Relaxed structures: Au5Sn

The amount of Ga in Au5Sn was varied, by putting it in place of one Au atom (next to 10 Au and 2 Sn) in cells of 48, 24 and 6 atoms. In each cell the atoms and the lattice relaxed.

Au5Sn (R32), relaxed in PBEsol (our DFT code):
{"group": "R32", "cell": {"a": 5.08, "c": 14.398}, "sites": [["Au", "6c", 0, 0, 0.1705], ["Au", "9d", 0, 0.6726, 0], ["Sn", "3b", 0, 0, 0.5]]}

Au5Sn (R32), relaxed in vdW-DF2 (VASP):
{"group": "R32", "cell": {"a": 5.422, "c": 15.4}, "sites": [["Au", "6c", 0, 0, 0.1739], ["Au", "9d", 0, 0.6776, 0], ["Sn", "3b", 0, 0, 0.5]]}

Ga substituting for Au (next to 10 Au and 2 Sn) in Au5Sn (R32), 2.5% Ga, relaxed in PBEsol (our DFT code):
{"group": "C2", "cell": {"a": 17.588, "b": 10.191, "c": 11.255, "beta": 121.72}, "sites": [["Au", "2a", 0, 0.1659, 0], ["Au", "2a", 0, 0.6607, 0], ["Au", "2b", 0, 0.1623, 0.5], ["Au", "4c", 0.0802, 0.9167, 0.4963], ["Au", "4c", 0.0814, 0.4174, 0.4995], ["Au", "4c", 0.0826, 0.9204, 0.0021], ["Au", "4c", 0.083, 0.4172, 0.0014], ["Au", "4c", 0.0835, 0.5019, 0.7552], ["Au", "4c", 0.085, 0.0007, 0.7556], ["Au", "4c", 0.086, 0.4991, 0.2553], ["Au", "4c", 0.0862, 0.0025, 0.2557], ["Au", "4c", 0.1567, 0.7481, 0.7352], ["Au", "4c", 0.1636, 0.2513, 0.7446], ["Au", "4c", 0.1639, 0.6696, 0.4954], ["Au", "4c", 0.1662, 0.7492, 0.243], ["Au", "4c", 0.1684, 0.169, 0.0007], ["Au", "4c", 0.1687, 0.2505, 0.2469], ["Au", "4c", 0.169, 0.6675, 0.9995], ["Au", "4c", 0.1694, 0.1677, 0.5007], ["Au", "4c", 0.2494, 0.9134, 0.999], ["Au", "4c", 0.2498, 0.4142, 0.5015], ["Ga", "2b", 0, 0.6494, 0.5], ["Sn", "4c", 0.0004, 0.754, 0.2413], ["Sn", "4c", 0.001, 0.2506, 0.2498], ["Sn", "4c", 0.2478, 0.9989, 0.7484], ["Sn", "4c", 0.2495, 0.5009, 0.7502]]}

Ga substituting for Au (next to 10 Au and 2 Sn) in Au5Sn (R32), 2.5% Ga, relaxed in r2SCAN (our DFT code):
{"group": "C2", "cell": {"a": 17.679, "b": 10.351, "c": 11.353, "beta": 121.68}, "sites": [["Au", "2a", 0, 0.167, 0], ["Au", "2a", 0, 0.6588, 0], ["Au", "2b", 0, 0.1667, 0.5], ["Au", "4c", 0.0819, 0.9277, 0.4992], ["Au", "4c", 0.0833, 0.4097, 0.4988], ["Au", "4c", 0.0834, 0.4984, 0.7557], ["Au", "4c", 0.0836, 0.4156, 0.0023], ["Au", "4c", 0.0837, 0.922, 0.004], ["Au", "4c", 0.0844, 0.0021, 0.7551], ["Au", "4c", 0.0862, 0.0045, 0.2546], ["Au", "4c", 0.0862, 0.4972, 0.2543], ["Au", "4c", 0.1501, 0.7467, 0.7295], ["Au", "4c", 0.1514, 0.672, 0.4889], ["Au", "4c", 0.1647, 0.2501, 0.7464], ["Au", "4c", 0.1653, 0.7484, 0.2419], ["Au", "4c", 0.1681, 0.6676, 0.9975], ["Au", "4c", 0.1689, 0.1689, 0.0015], ["Au", "4c", 0.1742, 0.2503, 0.2499], ["Au", "4c", 0.1771, 0.1685, 0.5006], ["Au", "4c", 0.2489, 0.9152, 0.4974], ["Au", "4c", 0.249, 0.9131, 0.9971], ["Ga", "2b", 0, 0.6336, 0.5], ["Sn", "4c", 0.0004, 0.7582, 0.7616], ["Sn", "4c", 0.0024, 0.2498, 0.2493], ["Sn", "4c", 0.2479, 0.9999, 0.749], ["Sn", "4c", 0.249, 0.501, 0.7497]]}

Ga substituting for Au (next to 10 Au and 2 Sn) in Au5Sn (R32), 5% Ga, relaxed in PBEsol (our DFT code):
24
Lattice="0 -5.8936 -4.7188 -5.1032 2.9778 -4.7536 5.1032 2.9778 -4.7536" pbc="T T T"
Au -0.001 0.077 -11.765
Au -1.669 -2.923 -9.452
Au -4.256 -1.474 -9.485
Au 0.82 -1.464 -9.461
Au 3.347 0.079 -9.503
Ga 0.974 1.52 -9.49
Au -1.65 2.964 -9.534
Au 0.82 4.503 -9.519
Au -1.65 0.075 -9.445
Au 2.557 -1.46 -7.161
Au -0.001 2.963 -7.214
Au -2.621 -1.431 -7.137
Au -2.546 1.522 -7.065
Au 2.482 1.493 -7.089
Sn -2.525 4.467 -7.13
Sn 2.536 4.467 -7.13
Au -0.007 -2.937 -7.036
Sn -0.04 -0.028 -7.024
Au 3.434 2.985 -4.774
Au 0.953 -1.458 -4.736
Au -1.756 -0.017 -4.723
Au 0.847 1.536 -4.741
Sn -0.04 -2.887 -2.449
Au -0.007 0.021 -2.436

Ga substituting for Au (next to 10 Au and 2 Sn) in Au5Sn (R32), 5% Ga, relaxed in r2SCAN (our DFT code):
24
Lattice="0 -5.9752 -4.7547 -5.1436 3.015 -4.7848 5.1436 3.015 -4.7848" pbc="T T T"
Au -0.004 0.072 -11.863
Au 3.348 0.071 -9.569
Ga 0.975 1.535 -9.555
Au -1.602 2.99 -9.624
Au -1.698 -2.958 -9.502
Au 0.824 -1.52 -9.528
Au -1.602 0.08 -9.485
Au 2.584 -1.501 -7.21
Au -2.678 -1.437 -7.172
Au 2.466 1.492 -7.152
Au -0.004 2.998 -7.246
Sn -2.529 4.523 -7.177
Sn 2.554 4.523 -7.177
Au -0.021 -2.979 -7.081
Au -2.56 1.556 -7.114
Sn -0.045 -0.06 -7.046
Au 0.857 -4.491 -4.778
Au 1.01 -1.48 -4.77
Au -1.796 -0.016 -4.756
Au 0.857 1.531 -4.761
Au -4.319 1.575 -4.796
Au 3.446 3.013 -4.822
Sn -0.045 -2.9 -2.494
Au -0.021 0.019 -2.458

Ga substituting for Au (next to 10 Au and 2 Sn) in Au5Sn (R32), 20% Ga, relaxed in PBEsol (our DFT code):
6
Lattice="-5.1025 0 0 -2.5512 -4.0687 0.5386 2.5512 0.6032 5.2244" pbc="T T T"
Ga -1.314 0 0
Au -4.235 -1.341 0.537
Au -5.29 -3.172 2.526
Sn -2.597 -1.733 2.882
Au -0.188 -0.293 3.237
Au -4.235 -2.124 5.226

Ga substituting for Au (next to 10 Au and 2 Sn) in Au5Sn (R32), 20% Ga, relaxed in HISS (our DFT code):
6
Lattice="-4.9551 0 0 -2.4776 -3.9533 0.528 2.4776 0.6651 5.7176" pbc="T T T"
Ga -1.325 0 0
Au -4.022 -1.288 0.594
Au -5.157 -3.028 2.643
Sn -2.615 -1.644 3.123
Au -0.202 -0.261 3.603
Au -4.022 -2.001 5.651

Ga substituting for Au (next to 10 Au and 2 Sn) in Au5Sn (R32), 20% Ga, relaxed in HSE06 (our DFT code):
6
Lattice="-5.0084 0 0 -2.5042 -3.9838 0.5367 2.5042 0.6496 5.6512" pbc="T T T"
Ga -1.33 0 0
Au -4.086 -1.302 0.582
Au -5.206 -3.063 2.632
Sn -2.624 -1.667 3.094
Au -0.198 -0.272 3.556
Au -4.086 -2.032 5.606

Ga substituting for Au (next to 10 Au and 2 Sn) in Au5Sn (R32), 20% Ga, relaxed in LDA (SIESTA):
6
Lattice="-5.0934 0 0 -2.5467 -4.1347 0.5681 2.5467 0.5523 5.0518" pbc="T T T"
Ga -1.304 0 0
Au -4.221 -1.36 0.525
Au -5.293 -3.245 2.534
Sn -2.588 -1.791 2.81
Au -0.2 -0.337 3.086
Au -4.221 -2.222 5.095
